Relaxed structures: Pd9NiSn2

In Pd9NiSn2, one Sn atom in 4 was replaced by Al or Pb. All runs used one cell of 24 atoms, in which the atoms and the lattice relaxed.

Al substituting for Sn in Pd9NiSn2 (P4/mmm), 1 in 4, spin-polarized, relaxed in PBEsol (doubtful):
{"group": "I4mm", "cell": {"a": 5.555, "c": 22.988}, "sites": [["Al", "2a", 0, 0, 0.1631], ["Ni", "2a", 0, 0, 0.0009], ["Ni", "2a", 0, 0, 0.5014], ["Pd", "4b", 0, 0.5, 0.001], ["Pd", "4b", 0, 0.5, 0.164], ["Pd", "4b", 0, 0.5, 0.3351], ["Pd", "8c", 0.2467, 0.2467, 0.0803], ["Pd", "8c", 0.2472, 0.2472, 0.2479], ["Pd", "8c", 0.2498, 0.2498, 0.9217], ["Sn", "2a", 0, 0, 0.3361], ["Sn", "2a", 0, 0, 0.663], ["Sn", "2a", 0, 0, 0.8353]]}

Pb substituting for Sn in Pd9NiSn2 (P4/mmm), 1 in 4, spin-polarized, relaxed in PBEsol (doubtful):
{"group": "I4mm", "cell": {"a": 5.602, "c": 23.147}, "sites": [["Ni", "2a", 0, 0, 0.4991], ["Ni", "2a", 0, 0, 0.9997], ["Pb", "2a", 0, 0, 0.163], ["Pd", "4b", 0, 0.5, 0.1643], ["Pd", "4b", 0, 0.5, 0.3364], ["Pd", "4b", 0, 0.5, 0.4994], ["Pd", "8c", 0.2479, 0.2479, 0.5771], ["Pd", "8c", 0.248, 0.248, 0.7514], ["Pd", "8c", 0.2499, 0.2499, 0.4215], ["Sn", "2a", 0, 0, 0.3372], ["Sn", "2a", 0, 0, 0.6629], ["Sn", "2a", 0, 0, 0.8379]]}
